Relaxed structures: Sr2Pt4Ga3Bi

In Sr2Pt4Ga3Bi, one Ga atom in 9 (4-fold site) was replaced by Li, Zn or Sn. All runs used one cell of 30 atoms, in which the atoms and the lattice relaxed.

Sr2Pt4Ga3Bi (C222), relaxed in PBEsol:
{"group": "C222", "cell": {"a": 6.303, "b": 6.328, "c": 10.407}, "sites": [["Bi", "2d", 0, 0, 0.5], ["Ga", "2c", 0, 0.5, 0.5], ["Ga", "4k", 0.25, 0.25, 0.1156], ["Pt", "2a", 0, 0, 0], ["Pt", "2b", 0, 0.5, 0], ["Pt", "4k", 0.25, 0.25, 0.3527], ["Sr", "4k", 0.25, 0.25, 0.7635]]}

Sr2Pt4Ga3Bi (C222), relaxed in HSE06:
{"group": "C222", "cell": {"a": 6.373, "b": 6.394, "c": 10.398}, "sites": [["Bi", "2d", 0, 0, 0.5], ["Ga", "2c", 0, 0.5, 0.5], ["Ga", "4k", 0.25, 0.25, 0.1148], ["Pt", "2a", 0, 0, 0], ["Pt", "2b", 0, 0.5, 0], ["Pt", "4k", 0.25, 0.25, 0.3543], ["Sr", "4k", 0.25, 0.25, 0.7622]]}

Li substituting for Ga (4-fold site) in Sr2Pt4Ga3Bi (C222), 1 in 9, relaxed in PBEsol:
{"group": "C222", "cell": {"a": 6.332, "b": 18.148, "c": 10.768}, "sites": [["Bi", "2c", 0, 0.5, 0.5], ["Bi", "4h", 0, 0.158, 0.5], ["Ga", "4h", 0, 0.3294, 0.5], ["Ga", "4k", 0.25, 0.25, 0.8734], ["Ga", "8l", 0.2498, 0.4153, 0.1152], ["Li", "2d", 0, 0, 0.5], ["Pt", "2a", 0, 0, 0], ["Pt", "2b", 0, 0.5, 0], ["Pt", "4g", 0, 0.1695, 0], ["Pt", "4g", 0, 0.3307, 0], ["Pt", "4k", 0.25, 0.25, 0.6417], ["Pt", "8l", 0.227, 0.4128, 0.3422], ["Sr", "4k", 0.25, 0.25, 0.2416], ["Sr", "8l", 0.2474, 0.0823, 0.7636]]}

Li substituting for Ga (4-fold site) in Sr2Pt4Ga3Bi (C222), 1 in 9, relaxed in r2SCAN:
{"group": "C222", "cell": {"a": 6.461, "b": 18.314, "c": 10.677}, "sites": [["Bi", "2c", 0, 0.5, 0.5], ["Bi", "4h", 0, 0.158, 0.5], ["Ga", "4h", 0, 0.3292, 0.5], ["Ga", "4k", 0.25, 0.25, 0.8756], ["Ga", "8l", 0.2497, 0.4154, 0.1131], ["Li", "2d", 0, 0, 0.5], ["Pt", "2a", 0, 0, 0], ["Pt", "2b", 0, 0.5, 0], ["Pt", "4g", 0, 0.1694, 0], ["Pt", "4g", 0, 0.3307, 0], ["Pt", "4k", 0.25, 0.25, 0.6403], ["Pt", "8l", 0.2274, 0.4126, 0.3428], ["Sr", "4k", 0.25, 0.25, 0.241], ["Sr", "8l", 0.2485, 0.0824, 0.7634]]}

Li substituting for Ga (4-fold site) in Sr2Pt4Ga3Bi (C222), 1 in 9, relaxed in HSE06 (doubtful: it relaxed to a cell whose proportions differ from the given one's by over 8%):
{"group": "C222", "cell": {"a": 6.678, "b": 18.169, "c": 10.455}, "sites": [["Bi", "2c", 0, 0.5, 0.5], ["Bi", "4h", 0, 0.1585, 0.5], ["Ga", "4h", 0, 0.3291, 0.5], ["Ga", "4k", 0.25, 0.25, 0.8792], ["Ga", "8l", 0.2498, 0.0843, 0.1116], ["Li", "2d", 0, 0, 0.5], ["Pt", "2a", 0, 0, 0], ["Pt", "2b", 0, 0.5, 0], ["Pt", "4g", 0, 0.1687, 0], ["Pt", "4g", 0, 0.3314, 0], ["Pt", "4k", 0.25, 0.25, 0.6371], ["Pt", "8l", 0.2294, 0.4124, 0.3473], ["Sr", "4k", 0.25, 0.25, 0.24], ["Sr", "8l", 0.2486, 0.4176, 0.7616]]}

Zn substituting for Ga (4-fold site) in Sr2Pt4Ga3Bi (C222), 1 in 9, relaxed in PBEsol:
{"group": "C222", "cell": {"a": 6.321, "b": 18.753, "c": 10.48}, "sites": [["Bi", "2c", 0, 0.5, 0.5], ["Bi", "4h", 0, 0.1635, 0.5], ["Ga", "4h", 0, 0.3321, 0.5], ["Ga", "4k", 0.25, 0.25, 0.8799], ["Ga", "8l", 0.2498, 0.416, 0.1142], ["Pt", "2a", 0, 0, 0], ["Pt", "2b", 0, 0.5, 0], ["Pt", "4g", 0, 0.1683, 0], ["Pt", "4g", 0, 0.3318, 0], ["Pt", "4k", 0.25, 0.25, 0.6439], ["Pt", "8l", 0.2427, 0.4155, 0.3491], ["Sr", "4k", 0.25, 0.25, 0.2383], ["Sr", "8l", 0.2489, 0.0827, 0.7639], ["Zn", "2d", 0, 0, 0.5]]}

Zn substituting for Ga (4-fold site) in Sr2Pt4Ga3Bi (C222), 1 in 9, relaxed in r2SCAN:
{"group": "C222", "cell": {"a": 6.375, "b": 18.979, "c": 10.459}, "sites": [["Bi", "2c", 0, 0.5, 0.5], ["Bi", "4h", 0, 0.1637, 0.5], ["Ga", "4h", 0, 0.332, 0.5], ["Ga", "4k", 0.25, 0.25, 0.8816], ["Ga", "8l", 0.2499, 0.4161, 0.1132], ["Pt", "2a", 0, 0, 0], ["Pt", "2b", 0, 0.5, 0], ["Pt", "4g", 0, 0.1681, 0], ["Pt", "4g", 0, 0.332, 0], ["Pt", "4k", 0.25, 0.25, 0.6434], ["Pt", "8l", 0.2428, 0.4154, 0.3499], ["Sr", "4k", 0.25, 0.25, 0.2382], ["Sr", "8l", 0.2492, 0.0828, 0.7637], ["Zn", "2d", 0, 0, 0.5]]}

Zn substituting for Ga (4-fold site) in Sr2Pt4Ga3Bi (C222), 1 in 9, relaxed in HSE06:
{"group": "C222", "cell": {"a": 6.395, "b": 19.122, "c": 10.38}, "sites": [["Bi", "2c", 0, 0.5, 0.5], ["Bi", "4h", 0, 0.164, 0.5], ["Ga", "4h", 0, 0.3318, 0.5], ["Ga", "4k", 0.25, 0.25, 0.8822], ["Ga", "8l", 0.2497, 0.4161, 0.1128], ["Pt", "2a", 0, 0, 0], ["Pt", "2b", 0, 0.5, 0], ["Pt", "4g", 0, 0.168, 0], ["Pt", "4g", 0, 0.3319, 0], ["Pt", "4k", 0.25, 0.25, 0.6415], ["Pt", "8l", 0.2419, 0.4151, 0.3519], ["Sr", "4k", 0.25, 0.25, 0.2387], ["Sr", "8l", 0.2495, 0.0829, 0.7628], ["Zn", "2d", 0, 0, 0.5]]}

Sn substituting for Ga (4-fold site) in Sr2Pt4Ga3Bi (C222), 1 in 9, relaxed in PBEsol:
{"group": "C222", "cell": {"a": 6.353, "b": 19.199, "c": 10.339}, "sites": [["Bi", "2c", 0, 0.5, 0.5], ["Bi", "4h", 0, 0.1691, 0.5], ["Ga", "4h", 0, 0.3329, 0.5], ["Ga", "4k", 0.25, 0.25, 0.8873], ["Ga", "8l", 0.2487, 0.4165, 0.1136], ["Pt", "2a", 0, 0, 0], ["Pt", "2b", 0, 0.5, 0], ["Pt", "4g", 0, 0.1662, 0], ["Pt", "4g", 0, 0.3328, 0], ["Pt", "4k", 0.25, 0.25, 0.6489], ["Pt", "8l", 0.2418, 0.413, 0.3524], ["Sn", "2d", 0, 0, 0.5], ["Sr", "4k", 0.25, 0.25, 0.2347], ["Sr", "8l", 0.2493, 0.4156, 0.7663]]}

Sn substituting for Ga (4-fold site) in Sr2Pt4Ga3Bi (C222), 1 in 9, relaxed in r2SCAN:
{"group": "C222", "cell": {"a": 6.396, "b": 19.378, "c": 10.362}, "sites": [["Bi", "2c", 0, 0.5, 0.5], ["Bi", "4h", 0, 0.1691, 0.5], ["Ga", "4h", 0, 0.3332, 0.5], ["Ga", "4k", 0.25, 0.25, 0.8878], ["Ga", "8l", 0.2482, 0.4163, 0.1127], ["Pt", "2a", 0, 0, 0], ["Pt", "2b", 0, 0.5, 0], ["Pt", "4g", 0, 0.1662, 0], ["Pt", "4g", 0, 0.3324, 0], ["Pt", "4k", 0.25, 0.25, 0.6485], ["Pt", "8l", 0.2418, 0.4131, 0.3526], ["Sn", "2d", 0, 0, 0.5], ["Sr", "4k", 0.25, 0.25, 0.2352], ["Sr", "8l", 0.2494, 0.4156, 0.766]]}

Sn substituting for Ga (4-fold site) in Sr2Pt4Ga3Bi (C222), 1 in 9, relaxed in HSE06:
{"group": "C222", "cell": {"a": 6.394, "b": 19.398, "c": 10.375}, "sites": [["Bi", "2c", 0, 0.5, 0.5], ["Bi", "4h", 0, 0.1688, 0.5], ["Ga", "4h", 0, 0.3334, 0.5], ["Ga", "4k", 0.25, 0.25, 0.8874], ["Ga", "8l", 0.2477, 0.4162, 0.1127], ["Pt", "2a", 0, 0, 0], ["Pt", "2b", 0, 0.5, 0], ["Pt", "4g", 0, 0.1661, 0], ["Pt", "4g", 0, 0.3319, 0], ["Pt", "4k", 0.25, 0.25, 0.6473], ["Pt", "8l", 0.2424, 0.4134, 0.3535], ["Sn", "2d", 0, 0, 0.5], ["Sr", "4k", 0.25, 0.25, 0.2362], ["Sr", "8l", 0.25, 0.4157, 0.7653]]}
